FeInPb (Ima2)

FeInPb was derived from FeSn2 (I4/mcm) by replacing 50% of the Sn by Pb in an ordered pattern, then replacing Sn by In.

How was it computed?
We optimised the atoms and lattice with plane-wave PBEsol in VASP, keeping the symmetry. We then ran r2SCAN (VASP) and mBEEF (VASP) on the result. For comparison we relaxed it with the machine-learned potential MACE-MPA-0.

Computing times, on virtual CPUs of a shared Intel Xeon server
Method | k-points | One run
PBEsol (VASP) | 8×8×8 | not given
r2SCAN (VASP) | 8×8×8 | not given
mBEEF (VASP) | 8×8×8 | not given
MACE-MPA-0 | n/a | under 1 s on 1 CPU
PBEsol+DMFT (w2dynamics) | 8×8×8 | 7.1 min on 8 CPUs
One run is the wall time to compute the 6-atom cell from scratch, at fixed geometry with those k-points, plus any analysis of its bands, orbitals and charges, which differs between methods. DMFT's k-points and times are for primitive cells, which can have fewer atoms, and one run covers its bands and all the iterations of its loop.

mBEEF is a meta-GGA that was fitted to molecules, solids and adsorption together. The density of states is a broadened average over interpolated bands, and can be 20% or more from the value at the Fermi level itself. Bulk FeInPb was computed with parallel spins. At its relaxed geometry under PBEsol, the lower of two antiparallel starts ends within 15 meV per magnetic atom, so the true order is left open.

Where are the atoms?
data_FeInPb
_symmetry_space_group_name_H-M 'Ima2'
_symmetry_Int_Tables_number 46
_cell_length_a 5.278
_cell_length_b 6.697
_cell_length_c 6.682
_cell_angle_alpha 90
_cell_angle_beta 90
_cell_angle_gamma 90
loop_
_atom_site_label
_atom_site_fract_x
_atom_site_fract_y
_atom_site_fract_z
Fe1 0 0 0.2447
Pb1 0.25 0.3363 0.087
In1 0.25 0.6686 0.4182

What does the calculation predict?
Property | PBEsol | MACE-MPA-0 | r2SCAN | mBEEF
Formation energy (eV/atom) | 0.191 | 0.235 | n/a | n/a
Spin moment per atom (μB) | 0.68 | n/a | 0.84 | 0.84
Volume per atom (Å³) | 19.68 | 21.02 | n/a | n/a
Density of states at E_F (states/eV per atom) | 0.87 | n/a | 0.49 | 0.48

It has no band gap in PBEsol, and the states at the Fermi level are mainly Fe d. LDA in the program GPAW has no result, as it didn't converge within the allowed steps. Dynamical mean-field theory (PBEsol+DMFT in w2dynamics; U = 6.6 eV and J = 0.82 eV on Fe d) describes the paramagnet at 600 K. Such results depend on U and J. The paramagnet is a metal whose quasiparticles are damped, so its mass enhancement is rough. It has a mass enhancement of 4.5 and unscreened d moments of up to 1.8 μB.

What is known of its stability?
At 0 K, MACE-MPA-0 finds it unstable, with imaginary vibration at the zone centre (down to 46i cm⁻¹). In PBEsol it is unstable against its elements.